Relaxed structures: Au5Sb

In Au5Sb, one Sb atom in 4 was replaced by Si, As or Pb. All runs used one cell of 24 atoms, in which the atoms and the lattice relaxed.

As substituting for Sb in Au5Sb (R32), 1 in 4, relaxed in PBEsol (VASP):
{"group": "R32", "cell": {"a": 10.279, "c": 14.073}, "sites": [["As", "3a", 0, 0, 0], ["Au", "6c", 0, 0, 0.3294], ["Au", "9e", 0, 0.1631, 0.5], ["Au", "9e", 0, 0.6637, 0.5], ["Au", "18f", 0.003, 0.5023, 0.6699], ["Au", "18f", 0.0065, 0.1695, 0.8358], ["Sb", "9d", 0, 0.4973, 0]]}

Pb substituting for Sb in Au5Sb (R32), 1 in 4, relaxed in PBEsol (VASP):
{"group": "R32", "cell": {"a": 10.35, "c": 14.14}, "sites": [["Au", "6c", 0, 0, 0.3279], ["Au", "9e", 0, 0.1591, 0.5], ["Au", "9e", 0, 0.6534, 0.5], ["Au", "18f", 0.0003, 0.173, 0.169], ["Au", "18f", 0.0021, 0.4999, 0.3276], ["Pb", "3a", 0, 0, 0], ["Sb", "9d", 0, 0.5042, 0]]}
